Orthorhombic AuAgCu from first principles

The starting structure is a calculated one from the Alexandria database (agm003158540).

Our DFT code relaxed the cell in r2SCAN, with our DFT code's soft PAW datasets, plane waves to 500 eV, Gaussian smearing of 0.1 eV. A copy was also relaxed with the hybrid HSE06 (our DFT code).

Computing times, on virtual CPUs of a shared AMD EPYC server
Method | k-points | One run
r2SCAN (our DFT code) | 14×14×14 | 2.8 min on 1 CPU
r2SCAN+D3(BJ)-ATM (our DFT code) | 14×14×14 | 98 s on 1 CPU
HSE06 (our DFT code) | 11×11×11 | 56 s on 6 CPUs
One run is the wall time to compute the 3-atom cell from scratch, at fixed geometry with those k-points, plus any analysis of its bands, orbitals and charges, which differs between methods.

The plasma energy is the unscreened one, from the bands' slopes on the Fermi surface, which was sampled on a fine grid of its own, and not on the k-mesh. It is not the plasmon's energy, which is shifted by transitions between bands. Among metals that have been measured, Drude fits to optical data mostly come within 10% of such values for simple and noble metals. They are up to about 40% lower for transition metals and their compounds, and lower still for strongly correlated ones. The mean over directions is a root mean square. Spin-orbit coupling can matter with Au: in tests on metals with 5d elements, it lowered the plasma energy by 5% typically and 17% at most. The product ρλ of resistivity and mean free path follows from the Fermi surface alone, which was sampled on a fine grid of its own, and not on the k-mesh. It assumes one mean free path λ for all electrons, and gives neither ρ nor λ by itself. The smaller it is, the less resistivity a thin film's or wire's surfaces add. As a guide to real films it is rough: among metals that have been measured, fits to resistivity against thickness match it for some, and are larger for most, at times tenfold. The mean over directions is a harmonic one. Spin-orbit coupling can matter with Au: in tests on W and Pt, it raised ρλ by 10 to 25%. HSE06 tends to make a metal's bands too wide and its moments too large, so a GGA is often nearer to measurement.

Property | Method and value
Formation energy (eV/atom) | r2SCAN gives 0.004, HSE06 gives −0.023
Volume per atom (Å³) | r2SCAN gives 15.52, HSE06 gives 15.87
Drude plasma energy (mean over directions), in eV | r2SCAN gives 8.30
Resistivity times mean free path, ρλ (mean over directions), in 10⁻¹⁶ Ω m² | r2SCAN gives 8.82

It has no band gap in r2SCAN. It has none in HSE06 either. Local-orbital PBEsol in the program SIESTA has no result, as it relaxes the crystal to another structure.

At 0 K, PBEsol in our DFT code finds an imaginary vibration in a supercell of 375 atoms, which may only come from too few k-points, though HSE06 finds no imaginary vibration at the zone centre.

The crystal is orthorhombic, Imm2 (No. 44), with a = 2.874 Å, b = 3.620 Å, c = 8.950 Å. Its sites are Cu 2a (0, 0, 0.001); Ag 2a (0, 0, 0.662); Au 2a (0, 0, 0.347).